Relaxed structures: In4P3As

One point defect at a time was put into In4P3As: P vacancy (site 1 of 2); As vacancy; In vacancy (next to 4 P). The perfect cell has 32 atoms. Its lattice was held, and the atoms relaxed.

In4P3As (P-4m2), relaxed in r2SCAN (VASP):
{"group": "P-4m2", "cell": {"a": 4.211, "c": 11.908}, "sites": [["As", "1a", 0, 0, 0], ["In", "2g", 0, 0.5, 0.3772], ["In", "2g", 0, 0.5, 0.8688], ["P", "1d", 0, 0, 0.5], ["P", "2f", 0.5, 0.5, 0.2543]]}

A neutral P vacancy (site 1 of 2) in In4P3As (P-4m2), 32-atom cell, relaxed in r2SCAN (VASP):
{"group": "Imm2", "cell": {"a": 8.423, "b": 8.423, "c": 23.815}, "sites": [["As", "8e", 0.2424, 0.2542, 0.7479], ["In", "4c", 0.2396, 0.5, 0.568], ["In", "4c", 0.2444, 0, 0.8129], ["In", "4c", 0.248, 0.5, 0.8163], ["In", "4c", 0.2492, 0, 0.5612], ["In", "4d", 0, 0.2452, 0.9412], ["In", "4d", 0, 0.251, 0.186], ["In", "4d", 0, 0.2531, 0.4379], ["In", "4d", 0, 0.2686, 0.6757], ["P", "2a", 0, 0, 0.1251], ["P", "2a", 0, 0, 0.3774], ["P", "2a", 0, 0, 0.6222], ["P", "2a", 0, 0, 0.8773], ["P", "2b", 0, 0.5, 0.1231], ["P", "2b", 0, 0.5, 0.3738], ["P", "2b", 0, 0.5, 0.8803], ["P", "8e", 0.246, 0.2549, 0.502]]}

A neutral P vacancy (site 1 of 2) in In4P3As (P-4m2), 32-atom cell, relaxed in PBEsol (GPAW):
{"group": "Imm2", "cell": {"a": 8.374, "b": 8.374, "c": 23.67}, "sites": [["As", "8e", 0.2413, 0.2551, 0.7476], ["In", "4c", 0.2371, 0.5, 0.5686], ["In", "4c", 0.2433, 0, 0.8124], ["In", "4c", 0.2475, 0.5, 0.8166], ["In", "4c", 0.2486, 0, 0.5613], ["In", "4d", 0, 0.2446, 0.9418], ["In", "4d", 0, 0.2508, 0.186], ["In", "4d", 0, 0.2538, 0.4377], ["In", "4d", 0, 0.2728, 0.6746], ["P", "2a", 0, 0, 0.1249], ["P", "2a", 0, 0, 0.3774], ["P", "2a", 0, 0, 0.6228], ["P", "2a", 0, 0, 0.8774], ["P", "2b", 0, 0.5, 0.123], ["P", "2b", 0, 0.5, 0.373], ["P", "2b", 0, 0.5, 0.881], ["P", "8e", 0.2451, 0.2555, 0.5023]]}

A neutral As vacancy in In4P3As (P-4m2), 32-atom cell, relaxed in r2SCAN (VASP):
{"group": "I-4m2", "cell": {"a": 8.423, "c": 23.815}, "sites": [["As", "2b", 0, 0, 0.5], ["As", "4f", 0, 0.5, 0.5001], ["In", "8i", 0, 0.23, 0.9409], ["In", "8i", 0, 0.2477, 0.1895], ["In", "8i", 0, 0.2511, 0.434], ["In", "8i", 0, 0.255, 0.6858], ["P", "2c", 0, 0.5, 0.25], ["P", "2d", 0, 0.5, 0.75], ["P", "4e", 0, 0, 0.2532], ["P", "16j", 0.2454, 0.2454, 0.1253]]}

A neutral As vacancy in In4P3As (P-4m2), 32-atom cell, relaxed in PBEsol (GPAW):
{"group": "I-4m2", "cell": {"a": 8.374, "c": 23.67}, "sites": [["As", "2a", 0, 0, 0], ["As", "4f", 0, 0.5, 0.0004], ["In", "8i", 0, 0.2268, 0.442], ["In", "8i", 0, 0.247, 0.6897], ["In", "8i", 0, 0.2516, 0.9338], ["In", "8i", 0, 0.256, 0.1852], ["P", "2c", 0, 0.5, 0.25], ["P", "2d", 0, 0.5, 0.75], ["P", "4e", 0, 0, 0.2459], ["P", "16j", 0.2443, 0.2445, 0.3751]]}

A neutral In vacancy (next to 4 P) in In4P3As (P-4m2), 32-atom cell, spin-polarized, relaxed in r2SCAN (VASP):
{"group": "Imm2", "cell": {"a": 8.423, "b": 8.423, "c": 23.815}, "sites": [["As", "4c", 0.2482, 0.5, 0.2515], ["As", "4c", 0.2492, 0, 0.2501], ["In", "2a", 0, 0, 0.183], ["In", "2a", 0, 0, 0.6852], ["In", "2a", 0, 0, 0.9387], ["In", "2b", 0, 0.5, 0.1841], ["In", "2b", 0, 0.5, 0.4386], ["In", "2b", 0, 0.5, 0.684], ["In", "2b", 0, 0.5, 0.9393], ["In", "8e", 0.243, 0.2477, 0.3186], ["In", "8e", 0.2479, 0.2429, 0.5586], ["P", "4c", 0.2406, 0, 0.4946], ["P", "4c", 0.25, 0, 0.0005], ["P", "4d", 0, 0.242, 0.3823], ["P", "4d", 0, 0.2488, 0.6226], ["P", "4d", 0, 0.2504, 0.8768], ["P", "4d", 0, 0.252, 0.1214]]}

A neutral In vacancy (next to 4 P) in In4P3As (P-4m2), 32-atom cell, spin-polarized, relaxed in PBEsol (GPAW) (doubtful):
{"group": "Imm2", "cell": {"a": 8.374, "b": 8.374, "c": 23.67}, "sites": [["As", "4c", 0.2465, 0.5, 0.2528], ["As", "4c", 0.2481, 0, 0.2501], ["In", "2a", 0, 0, 0.1816], ["In", "2a", 0, 0, 0.6864], ["In", "2a", 0, 0, 0.9387], ["In", "2b", 0, 0.5, 0.1839], ["In", "2b", 0, 0.5, 0.4365], ["In", "2b", 0, 0.5, 0.6837], ["In", "2b", 0, 0.5, 0.9413], ["In", "8e", 0.2402, 0.2463, 0.3199], ["In", "8e", 0.2466, 0.2405, 0.5574], ["P", "4c", 0.2297, 0, 0.4915], ["P", "4c", 0.2486, 0.5, 0.5001], ["P", "4d", 0, 0.2302, 0.3858], ["P", "4d", 0, 0.2477, 0.6226], ["P", "4d", 0, 0.2518, 0.8771], ["P", "4d", 0, 0.2534, 0.1201]]}
